Relaxed structures: GeSb2Se4

In GeSb2Se4, one Sb atom in 8 (site 1 of 2) was replaced by Cd or Sn. All runs used one cell of 28 atoms, in which the atoms and the lattice relaxed.

Cd substituting for Sb (site 1 of 2) in GeSb2Se4 (R3m), 1 in 8, relaxed in rev-vdW-DF2 (VASP):
{"group": "R3m", "cell": {"a": 7.986, "c": 38.996}, "sites": [["Cd", "3a", 0, 0, 0.9285], ["Ge", "3a", 0, 0, 0.0676], ["Ge", "9b", 0.0016, 0.5008, 0.0687], ["Sb", "3a", 0, 0, 0.4976], ["Sb", "9b", 0.0027, 0.5014, 0.4985], ["Sb", "9b", 0.0027, 0.5014, 0.9297], ["Se", "3a", 0, 0, 0.2121], ["Se", "3a", 0, 0, 0.369], ["Se", "3a", 0, 0, 0.6371], ["Se", "3a", 0, 0, 0.7891], ["Se", "9b", 0.1675, 0.335, 0.9674], ["Se", "9b", 0.1675, 0.335, 0.7012], ["Se", "9b", 0.1678, 0.3356, 0.1225], ["Se", "9b", 0.1707, 0.3414, 0.545]]}

Sn substituting for Sb (site 1 of 2) in GeSb2Se4 (R3m), 1 in 8, relaxed in rev-vdW-DF2 (VASP):
{"group": "R3m", "cell": {"a": 8.013, "c": 38.936}, "sites": [["Ge", "3a", 0, 0, 0.9315], ["Ge", "9b", 0.1671, 0.3341, 0.2652], ["Sb", "3a", 0, 0, 0.5002], ["Sb", "9b", 0.001, 0.5005, 0.5029], ["Sb", "9b", 0.1681, 0.3361, 0.4034], ["Se", "3a", 0, 0, 0.2112], ["Se", "3a", 0, 0, 0.3631], ["Se", "3a", 0, 0, 0.6317], ["Se", "3a", 0, 0, 0.7879], ["Se", "9b", 0.0046, 0.5023, 0.3636], ["Se", "9b", 0.1667, 0.3335, 0.9654], ["Se", "9b", 0.1669, 0.3337, 0.5446], ["Se", "9b", 0.1674, 0.3348, 0.1225], ["Sn", "3a", 0, 0, 0.0716]]}
